Relaxed structures: WMoN2

In WMoN2, every W atom was replaced by V, Mn, Nb or Ta. Each began in the structure of WMoN2, and the atoms and the lattice relaxed within its symmetry.

WMoN2 (P-6m2), relaxed in PBE (Quantum ESPRESSO):
{"group": "P-6m2", "cell": {"a": 2.871, "c": 5.759}, "sites": [["Mo", "1a", 0, 0, 0], ["N", "2i", "2/3", "1/3", 0.2582], ["W", "1b", 0, 0, 0.5]]}

NbMoN2 (P-6m2), relaxed in PBE (Quantum ESPRESSO):
{"group": "P-6m2", "cell": {"a": 2.919, "c": 5.713}, "sites": [["Mo", "1a", 0, 0, 0], ["N", "2i", "2/3", "1/3", 0.2456], ["Nb", "1b", 0, 0, 0.5]]}

MnMoN2 (P-6m2), held on the lattice of WMoN2, spin-polarized, relaxed in PBE (Quantum ESPRESSO):
{"group": "P-6m2", "cell": {"a": 2.871, "c": 5.76}, "sites": [["Mn", "1b", 0, 0, 0.5], ["Mo", "1a", 0, 0, 0], ["N", "2i", "2/3", "1/3", 0.2291]]}
